Crystal record: Sc3Pd (Cmcm)

This crystal was derived from Sc3Ni (Cmcm) by replacing Ni by Pd.

Structure relaxed by r2SCAN in the program VASP. Relaxed separately: PBEsol (VASP) and the machine-learned potential PET-OMat-S.

Computing times, on virtual CPUs of a shared AMD EPYC server
Method | k-points | One run
r2SCAN (VASP) | 12×12×4 | 12 min on 16 CPUs
PBEsol (VASP) | 12×12×4 | 3.4 min on 8 CPUs
PET-OMat-S | n/a | under 1 s on 1 CPU
One run is the wall time to compute the 8-atom cell from scratch, at fixed geometry with those k-points, plus any analysis of its bands, orbitals and charges, which differs between methods.

The density of states is a broadened average over interpolated bands, and can be 20% or more from the value at the Fermi level itself.

Orthorhombic, Cmcm (No. 63), with a = 3.498 Å, b = 11.611 Å, c = 8.607 Å
Sc 4c (0, 0.0572, 3/4), 8f (0, 0.6331, 0.060)
Pd 4c (0, 0.2486, 1/4)

At 0 K, PET-OMat-S finds no imaginary vibration in a supercell of 64 atoms.

Property | r2SCAN | PBEsol | PET-OMat-S
Formation energy (eV/atom) | −0.468 | −0.438 | −0.448
Volume per atom (Å³) | 21.85 | 20.89 | 21.89
Bulk modulus (GPa) | n/a | n/a | 66
Density of states at E_F (states/eV per atom) | 1.41 | 1.44 | n/a

It has no band gap in r2SCAN, and the states at the Fermi level are mainly Sc d.